Crystal record: Hf3Rh2PtAl3 (P-62m)

This crystal was derived from Hf3Rh2PdAl3 (P-62m) by replacing Pd by Pt.

Method
The geometry is from r2SCAN (VASP, 450 eV cutoff) under symmetry constraints. Values from PBEsol (GPAW) and the machine-learned potential SevenNet-0 follow a separate relaxation.

Computing times, on virtual CPUs of a shared Intel Xeon server
Method | k-points | One run
r2SCAN (VASP) | 5×5×9 | not given
PBEsol (GPAW) | 5×5×9 | 3 min on 2 CPUs
MS-B86bl (VASP) | 5×5×9 | not given
SCAN (VASP) | 5×5×9 | not given
SevenNet-0 | n/a | under 1 s on 1 CPU
One run is the wall time to compute the 9-atom cell from scratch, at fixed geometry with those k-points, plus any analysis of its bands, orbitals and charges, which differs between methods.

The density of states is a broadened average over interpolated bands, and can be 20% or more from the value at the Fermi level itself.

Structure
{"space_group": "P-62m (No. 189)", "abc_angstrom": [7.094, 7.094, 3.501], "angles": [90, 90, 120], "sites": [["Al", "3g", 0, 0.7394, 0.5], ["Rh", "2d", 0.3333, 0.6667, 0.5], ["Pt", "1a", 0, 0, 0], ["Hf", "3f", 0, 0.4053, 0]]}

Properties
Property | r2SCAN | PBEsol | SevenNet-0
Formation energy (eV/atom) | −0.988 | −0.902 | −0.945
Volume per atom (Å³) | 16.95 | 16.86 | 17.06
Bulk modulus (GPa) | n/a | n/a | 159
Density of states at E_F (states/eV per atom) | 0.44 | 0.49 | n/a

It has no band gap in r2SCAN.

Stability
At 0 K, SevenNet-0 finds no imaginary vibration in a supercell of 36 atoms.